Relaxed structures: ZrGeO4

In ZrGeO4, one Zr atom in 4 was replaced by Cu or Sn. All runs used one cell of 24 atoms, in which the atoms and the lattice relaxed.

Cu substituting for Zr in ZrGeO4 (C2/c), 1 in 4, spin-polarized, relaxed in r2SCAN (VASP):
24
Lattice="-2.433 2.3832 -5.3524 2.433 -2.3832 -5.3524 -4.9276 -4.8267 0" pbc="T T T"
O -3.836 -3.905 -8.893
O -1.144 -0.828 -8.919
Cu -4.912 -2.428 -7.625
O -3.338 -6.073 -7.196
O -1.62 -3.55 -7.196
O -3.33 -1.27 -7.102
O -1.567 1.24 -7.102
O -0.907 -1.301 -6.271
O -4.079 -3.526 -6.206
Zr -2.538 -7.121 -5.351
Zr -2.42 -2.502 -5.351
Ge -4.798 -0.053 -5.421
Ge -0.099 0.023 -5.421
O -3.768 -5.666 -4.565
O -1.191 -3.957 -4.565
O -3.58 -0.905 -4.459
O -1.317 0.875 -4.459
O -1.32 -1.585 -3.566
O -3.555 -3.335 -3.54
Ge -4.912 -2.428 -2.759
Ge -0.015 -2.398 -2.676
Zr -2.448 -0.015 -2.69
O -3.313 -3.714 -0.854
O -1.557 -1.112 -0.919

Cu substituting for Zr in ZrGeO4 (C2/c), 1 in 4, spin-polarized, relaxed in PBEsol (GPAW) (doubtful: it relaxed to a cell whose proportions differ from the given one's by over 8%):
24
Lattice="-2.3949 2.3583 -5.3159 2.3949 -2.3583 -5.3159 -4.97 -4.8983 0" pbc="T T T"
O -1.15 -0.845 -8.869
O -3.917 -3.935 -8.826
Ge -2.44 -0.045 -7.931
Cu -4.925 -2.495 -7.589
O -3.423 -6.127 -7.144
O -1.637 -3.579 -7.144
O -3.417 -1.242 -6.97
O -1.463 1.151 -6.97
O -0.964 -1.352 -6.259
O -4.052 -3.567 -6.161
Ge -4.711 -0.156 -5.491
Ge -0.169 0.065 -5.491
Zr -2.654 -7.126 -5.286
Zr -2.406 -2.58 -5.286
O -3.903 -5.714 -4.539
O -1.157 -3.992 -4.539
O -3.558 -0.985 -4.399
O -1.322 0.894 -4.399
O -1.335 -1.604 -3.553
O -3.538 -3.412 -3.51
Ge -4.925 -2.495 -2.744
Zr -2.44 -0.045 -2.688
O -1.521 -1.098 -0.944
O -3.403 -3.781 -0.845

Sn substituting for Zr in ZrGeO4 (C2/c), 1 in 4, relaxed in r2SCAN (VASP):
24
Lattice="-2.4327 2.4315 -5.316 2.4327 -2.4315 -5.316 -4.8641 -4.8616 0" pbc="T T T"
O -3.745 -4.009 -8.828
O -1.137 -0.847 -8.849
Ge -2.432 -4.862 -7.968
Sn -4.864 -2.43 -7.967
O -3.277 -6.16 -7.105
O -1.586 -3.564 -7.105
O -3.283 -1.307 -7.116
O -1.581 1.308 -7.116
O -4.018 -3.556 -6.176
O -0.85 -1.283 -6.19
Ge -4.866 -4.853 -5.314
Zr -2.423 -2.434 -5.317
Zr 2.424 -2.428 -5.317
Ge -4.863 -0.008 -5.314
O -3.569 -5.706 -4.455
O -1.294 -4.018 -4.455
O -3.57 -0.855 -4.442
O -1.295 0.855 -4.442
O -3.551 -3.283 -3.512
O -1.295 -1.584 -3.533
Ge 0 -2.431 -2.669
Zr -2.432 0 -2.66
O -3.278 -3.736 -0.86
O -1.582 -1.148 -0.874

Sn substituting for Zr in ZrGeO4 (C2/c), 1 in 4, relaxed in PBEsol (GPAW) (doubtful: it relaxed to a cell whose proportions differ from the given one's by over 8%):
24
Lattice="-2.4304 2.43 -5.2863 2.4304 -2.43 -5.2863 -4.8628 -4.862 0" pbc="T T T"
O -3.745 -3.996 -8.805
O -1.13 -0.866 -8.815
Ge -2.432 -4.861 -7.921
Sn -4.862 -2.431 -7.925
O -3.296 -6.167 -7.049
O -1.567 -3.556 -7.049
O -3.298 -1.308 -7.049
O -1.564 1.307 -7.049
O -3.992 -3.554 -6.16
O -0.868 -1.289 -6.173
Ge -4.866 -4.851 -5.287
Zr -2.419 -2.431 -5.286
Zr 2.418 -2.43 -5.286
Ge -4.858 -0.012 -5.287
O -3.569 -5.728 -4.412
O -1.295 -3.995 -4.412
O -3.561 -0.873 -4.4
O -1.301 0.872 -4.4
O -3.549 -3.297 -3.519
O -1.301 -1.565 -3.529
Ge -0.001 -2.43 -2.653
Zr -2.431 -0.001 -2.645
O -3.302 -3.739 -0.874
O -1.564 -1.142 -0.887
